MoNbRu2 (Pmmm)

MoNbRu2 was derived from TaNbRu2 (Pmmm; itself made from TaRu by substitution) by replacing Ta by Mo.

Structure relaxed by PBE in the program VASP. Relaxed separately: the machine-learned potential MACE-MPA-0.

Computing times, on virtual CPUs of a shared server
Method | k-points | One run
PBE (VASP) | 12×11×6 | 1.7 min on 1 CPU
LAK (VASP) | 12×11×6 | 2.2 min on 2 CPUs
MACE-MPA-0 | n/a | under 1 s on 1 CPU
One run is the wall time to compute the 4-atom cell from scratch, at fixed geometry with those k-points, plus any analysis of its bands, orbitals and charges, which differs between methods.

A machine-learned potential finds that this structure, once disturbed, distorts and gains at least 57 meV per atom. The density of states is a broadened average over interpolated bands, and can be 20% or more from the value at the Fermi level itself. The Fermi velocity is from interpolated bands, which at times puts it 10 to 20% too low.

Property | PBE | MACE-MPA-0
Formation energy (eV/atom) | −0.015 | −0.014
Volume per atom (Å³) | 15.38 | 15.59
Bulk modulus (GPa) | n/a | 213
Density of states at E_F (states/eV per atom) | 1.19 | n/a
Highest phonon at Γ (cm⁻¹) | 248 | 196
Mean Fermi velocity (10⁵ m/s) | 4.0 | n/a

It has no band gap in PBE, and the states at the Fermi level are mainly Ru d and Mo d.

At 0 K, PBE finds no imaginary vibration at the zone centre, though MACE-MPA-0 finds it unstable, with imaginary vibration in a supercell of 64 atoms (down to 37i cm⁻¹).

{"space_group": "Pmmm (No. 47)", "abc_angstrom": [2.875, 3.725, 5.742], "angles": [90, 90, 90], "sites": [["Nb", "1f", 0.5, 0.5, 0], ["Ru", "2q", 0, 0, 0.2566], ["Mo", "1h", 0.5, 0.5, 0.5]]}